Trigonal Al2InGa3N3As3 from first principles

This crystal was modelled from InGaNP (P3m1; itself made from GaN by substitution) by replacing 66.7% of the In by Al in an ordered pattern, then replacing P by As.

How was it computed?
We optimised the atoms and lattice with plane-wave r2SCAN in VASP, keeping the symmetry. For comparison we relaxed it with PBEsol (VASP) and the machine-learned potential MACE-MPA-0.

Computing times, on virtual CPUs of a shared Intel Xeon server
Method | k-points | One run
r2SCAN (VASP) | 6×6×5 | 6 min on 2 CPUs
PBEsol (VASP) | 6×6×5 | 3.6 min on 1 CPU
HSEsol (VASP) | 3×3×3 | 6.9 min on 12 CPUs
MACE-MPA-0 | n/a | under 1 s on 1 CPU
One run is the wall time to compute the 12-atom cell from scratch, at fixed geometry with those k-points, plus any analysis of its bands, orbitals and charges, which differs between methods.

The density of states is a broadened average over interpolated bands, and can be 20% or more from the value at the Fermi level itself.

Where are the atoms?
The crystal is trigonal (P31m). Its primitive cell in extended XYZ format, in Å:
12
Lattice="5.403 -3.1195 0 -5.403 -3.1195 0 0 0 -6.0437" pbc="T T T"
N -3.602 -2.39 -3.789
N -0.269 -1.925 -3.789
N -1.532 -5.044 -3.789
As 0 0 -0.878
As -1.801 -3.119 -0.878
As 1.801 -3.119 -0.529
Ga -3.602 -2.198 -5.74
Ga -0.103 -2.02 -5.74
Ga -1.699 -5.14 -5.74
Al 0 0 -3.353
Al -1.801 -3.119 -3.353
In 1.801 -3.119 -3.214

What does the calculation predict?
Property | Method and value
Formation energy (eV/atom) | r2SCAN gives −0.437, PBEsol gives −0.335, MACE-MPA-0 gives −0.370
Volume per atom (Å³) | r2SCAN gives 16.98, PBEsol gives 16.94, MACE-MPA-0 gives 17.12
Bulk modulus (GPa) | MACE-MPA-0 gives 79
Density of states within 0.4 eV of E_F (states/eV per atom) | r2SCAN gives 0.16, PBEsol gives 0.20

It has no band gap in r2SCAN.

What is known of its stability?
At 0 K, MACE-MPA-0 finds no imaginary vibration at the zone centre.